Relaxed structures: CsC2N5

The amount of Ge in CsC2N5 was varied, by putting it in place of one C atom (3-fold site) in cells of 64, 32 and 16 atoms. In each cell the atoms and the lattice relaxed.

Ge substituting for C (3-fold site) in CsC2N5 (C2/c), 6.25% Ge, relaxed in r2SCAN:
64
Lattice="0 11.3198 0 7.765 -5.6599 -5.9128 -1.3058 0 -11.8803" pbc="T T T"
N 4.947 -1.166 -16.476
Cs 5.546 -4.423 -16.328
C 5.558 0.837 -16.299
C 5.532 2.251 -16.287
N 5.499 3.408 -16.276
N 6.226 -1.15 -16.146
N 6.647 0.105 -16.024
N 2.711 -0.102 -13.635
N 3.135 1.152 -13.496
N 3.84 -3.408 -13.435
C 3.82 -2.253 -13.406
C 3.799 -0.839 -13.375
Cs 3.822 4.428 -13.385
N 4.417 1.161 -13.174
N 4.87 -0.084 -13.086
N 0.684 5.526 -13.119
N 0.721 -0.163 -10.673
N 5.146 5.765 -10.659
N 1.355 -1.308 -10.531
N 5.567 4.51 -10.537
C 6.235 -4.823 -10.384
C 6.262 -3.409 -10.396
N 6.294 -2.252 -10.407
Ge 2.014 1.049 -10.385
Cs 6.248 1.237 -10.355
C 2.014 2.912 -10.385
N 2.014 4.068 -10.385
Cs 2.014 7.076 -10.385
N 2.674 -1.308 -10.239
N 6.846 4.493 -10.207
N 7.304 -5.583 -10.101
N 3.308 -0.163 -10.097
N 3.344 5.526 -7.651
N -0.842 11.236 -7.684
N -0.389 1.161 -7.596
N 4.399 2.197 -7.496
C 4.414 3.354 -7.46
N 3.799 6.768 -7.532
Cs 4.45 -1.346 -7.377
Cs 0.206 4.428 -7.385
C 4.427 4.766 -7.426
C 0.209 9.067 -7.364
C 0.229 10.481 -7.395
N 0.893 1.152 -7.274
N 5.09 6.752 -7.251
N 0.189 7.911 -7.335
N 5.523 5.498 -7.176
N 1.318 -0.102 -7.135
N 5.795 0.077 -4.702
N 1.583 5.762 -4.7
N 2.024 4.512 -4.595
Cs 2.667 1.278 -4.445
C 2.667 6.508 -4.445
C 2.667 7.922 -4.445
N 2.667 9.079 -4.445
N 3.31 4.512 -4.294
N 3.751 5.762 -4.19
N -0.189 5.498 -1.714
N 0.244 6.752 -1.638
C 0.908 4.766 -1.464
Cs 0.884 9.974 -1.513
N 0.935 2.197 -1.394
C 0.92 3.354 -1.429
N 1.535 6.768 -1.358

Ge substituting for C (3-fold site) in CsC2N5 (C2/c), 6.25% Ge, relaxed in PBEsol:
64
Lattice="0 11.2206 0 7.7783 -5.6103 -6.0324 -1.1872 0 -11.962" pbc="T T T"
N 5.058 -1.176 -16.654
Cs 5.663 -4.408 -16.507
C 5.667 0.832 -16.468
C 5.638 2.246 -16.45
N 5.604 3.41 -16.434
N 6.338 -1.159 -16.32
N 6.759 0.095 -16.193
N 2.799 -0.092 -13.746
N 3.946 -3.409 -13.585
N 3.22 1.161 -13.594
C 3.92 -2.246 -13.548
C 3.895 -0.833 -13.503
Cs 3.925 4.412 -13.518
N 4.507 1.172 -13.282
N 4.967 -0.072 -13.213
N 0.812 5.489 -13.218
N 0.805 -0.183 -10.776
N 5.221 5.706 -10.812
N 5.641 4.451 -10.685
C 6.341 -3.364 -10.554
N 6.376 -2.2 -10.571
N 1.44 -1.324 -10.633
C 6.312 -4.778 -10.537
Ge 2.101 1.042 -10.486
Cs 6.317 1.203 -10.498
C 2.101 2.907 -10.486
N 2.101 4.07 -10.486
Cs 2.101 7.015 -10.486
N 6.922 4.434 -10.351
N 2.761 -1.324 -10.339
N 3.396 -0.183 -10.196
N 7.596 -0.149 -7.769
N 3.389 5.489 -7.754
N -0.766 11.149 -7.759
N -0.306 1.172 -7.69
N 4.451 2.147 -7.606
C 4.463 3.311 -7.567
N 3.844 6.731 -7.632
Cs 4.502 -1.312 -7.481
Cs 0.277 4.412 -7.454
C 4.474 4.724 -7.529
C 0.306 10.388 -7.469
N 0.981 1.161 -7.378
N 0.256 7.811 -7.387
C 0.281 8.974 -7.424
N 5.571 5.461 -7.274
N 5.137 6.714 -7.348
N 1.402 -0.092 -7.226
N 5.786 0.067 -4.795
N 1.609 5.698 -4.767
N 2.051 4.449 -4.66
Cs 2.694 1.239 -4.505
C 2.694 6.45 -4.505
C 2.694 7.864 -4.505
N 2.694 9.028 -4.505
N 3.337 4.449 -4.35
N -0.397 0.067 -4.215
N 3.779 5.698 -4.243
N 0.252 6.714 -1.662
C 0.915 4.724 -1.481
Cs 0.887 9.909 -1.529
N 0.938 2.147 -1.404
C 0.925 3.311 -1.443
N 1.545 6.731 -1.378

Ge substituting for C (3-fold site) in CsC2N5 (C2/c), 12.5% Ge, relaxed in r2SCAN:
32
Lattice="-0.6366 -5.7384 -5.9559 -0.6366 5.7384 -5.9559 8.422 0 0.0043" pbc="T T T"
N 0.748 -0.168 -10.692
Ge 2.044 1.049 -10.421
Cs 6.255 1.208 -10.419
N 2.704 -1.315 -10.284
N 3.34 -0.168 -10.15
N -0.813 -0.131 -7.67
N -0.371 1.12 -7.616
N 4.452 2.301 -7.612
C 4.451 3.457 -7.551
Cs 4.512 -1.333 -7.458
C 0.276 -0.868 -7.399
N 0.273 -3.437 -7.274
C 0.274 -2.281 -7.335
N 0.92 1.131 -7.333
N 1.364 -0.114 -7.186
N 5.815 0.055 -4.752
N 6.254 -1.195 -4.635
N 2.021 4.424 -4.603
C 2.681 -2.818 -4.465
N 2.681 -1.661 -4.465
C 6.892 0.802 -4.463
Cs 2.681 1.424 -4.465
C 6.892 2.216 -4.463
N 6.892 3.373 -4.463
N 7.53 -1.195 -4.292
N 7.969 0.055 -4.174
N 3.998 -0.114 -1.745
N 4.441 1.131 -1.597
Cs 0.849 -1.333 -1.473
C 5.086 -0.868 -1.531
N 6.174 -0.131 -1.26
N 5.733 1.12 -1.314

Ge substituting for C (3-fold site) in CsC2N5 (C2/c), 12.5% Ge, relaxed in PBEsol:
32
Lattice="-0.591 -5.6982 -5.9636 -0.591 5.6982 -5.9636 8.3824 0 -0.056" pbc="T T T"
N 0.812 -0.185 -10.734
Ge 2.109 1.045 -10.457
Cs 6.3 1.176 -10.485
N 2.769 -1.327 -10.317
N 3.406 -0.185 -10.18
N -0.754 -0.117 -7.704
N -0.305 1.132 -7.666
N 4.486 2.26 -7.654
C 4.482 3.423 -7.588
Cs 4.548 -1.303 -7.501
C 0.328 -2.275 -7.363
C 0.336 -0.862 -7.436
N 0.99 1.14 -7.389
N 0.323 -3.438 -7.297
N 1.429 -0.106 -7.233
N 5.813 0.043 -4.811
N 6.252 -1.206 -4.692
N 2.04 4.371 -4.634
C 2.7 -2.781 -4.494
N 2.7 -1.617 -4.494
C 6.891 0.794 -4.522
Cs 2.7 1.414 -4.494
C 6.891 2.209 -4.522
N 6.891 3.374 -4.522
N 7.531 -1.206 -4.351
N -0.412 0.043 -4.176
N 3.971 -0.106 -1.754
C 5.064 -0.862 -1.551
N 4.41 1.14 -1.598
Cs 0.853 -1.303 -1.486
N 6.154 -0.117 -1.284
N 5.706 1.132 -1.322

Ge substituting for C (3-fold site) in CsC2N5 (C2/c), 12.5% Ge, relaxed in HSE06 (doubtful: it relaxed to a cell whose proportions differ from the given one's by over 8%):
32
Lattice="-0.4465 -5.7199 -6.3822 -0.4465 5.7199 -6.3822 8.5493 0 -0.2778" pbc="T T T"
N 1.153 -0.183 -11.607
Cs 6.699 1.116 -11.412
Ge 2.425 1.023 -11.273
N 3.066 -1.327 -11.106
N 3.696 -0.183 -10.94
N 4.802 2.317 -8.382
N -0.541 -0.104 -8.277
N -0.09 1.136 -8.252
C 4.785 3.465 -8.294
Cs 4.835 -1.263 -8.165
C 0.528 -0.84 -7.968
C 0.51 -2.255 -7.87
N 1.185 1.144 -7.947
N 0.494 -3.403 -7.782
N 1.612 -0.091 -7.758
N 6.09 0.023 -5.364
N 6.521 -1.218 -5.226
N 2.23 4.393 -5.058
C 7.146 0.768 -5.03
C 7.146 2.187 -5.03
N 7.146 3.338 -5.03
C 2.871 -2.828 -4.891
N 2.871 -1.677 -4.891
Cs 2.871 1.396 -4.891
N 7.771 -1.218 -4.833
N 8.202 0.023 -4.695
N 4.13 -0.091 -2.024
C 5.214 -0.84 -1.813
N 4.558 1.144 -1.834
Cs 0.908 -1.263 -1.617
N 6.284 -0.104 -1.505
N 5.833 1.136 -1.53

Ge substituting for C (3-fold site) in CsC2N5 (C2/c), 25% Ge, relaxed in r2SCAN:
16
Lattice="4.2337 -5.8384 -0.0192 4.2337 5.8384 -0.0192 -3.6242 0 6.0077" pbc="T T T"
N 2.035 -0.218 1.197
N 2.668 -1.365 1.336
Cs 3.328 -4.486 1.483
Ge 3.328 1.003 1.483
C 3.328 2.877 1.483
N 3.328 4.035 1.483
N 3.987 -1.365 1.629
N 4.62 -0.218 1.768
N 0.425 -0.141 4.253
N 0.868 1.109 4.349
N 1.516 -3.46 4.486
C 1.516 -2.302 4.486
C 1.516 -0.887 4.486
Cs 1.516 4.451 4.486
N 2.163 1.109 4.624
N 2.606 -0.141 4.72

Ge substituting for C (3-fold site) in CsC2N5 (C2/c), 25% Ge, relaxed in PBEsol:
16
Lattice="4.2173 -5.7979 -0.0311 4.2173 5.7979 -0.0311 -3.627 0 6.003" pbc="T T T"
N 2.017 -0.238 1.175
N 2.65 -1.382 1.32
Cs 3.311 -4.462 1.47
Ge 3.311 0.996 1.47
C 3.311 2.872 1.47
N 3.311 4.038 1.47
N 3.971 -1.382 1.62
N 4.604 -0.238 1.764
N 0.402 -0.127 4.25
N 0.847 1.123 4.342
N 1.497 -3.458 4.471
C 1.497 -2.293 4.471
C 1.497 -0.877 4.471
Cs 1.497 4.433 4.471
N 2.147 1.123 4.6
N 2.592 -0.127 4.692

Ge substituting for C (3-fold site) in CsC2N5 (C2/c), 25% Ge, relaxed in HSE06:
16
Lattice="4.3208 -5.8313 -0.1386 4.3208 5.8313 -0.1386 -3.866 0 6.4909" pbc="T T T"
N 2.088 -0.248 1.133
N 2.714 -1.393 1.307
Cs 3.354 -4.523 1.484
Ge 3.354 0.961 1.484
C 3.354 2.833 1.484
N 3.354 3.985 1.484
N 3.995 -1.393 1.661
N 4.621 -0.248 1.836
N 0.34 -0.105 4.488
N 0.781 1.136 4.588
N 1.421 -3.418 4.73
C 1.421 -2.267 4.73
C 1.421 -0.848 4.73
Cs 1.421 4.498 4.73
N 2.062 1.136 4.872
N 2.502 -0.105 4.971
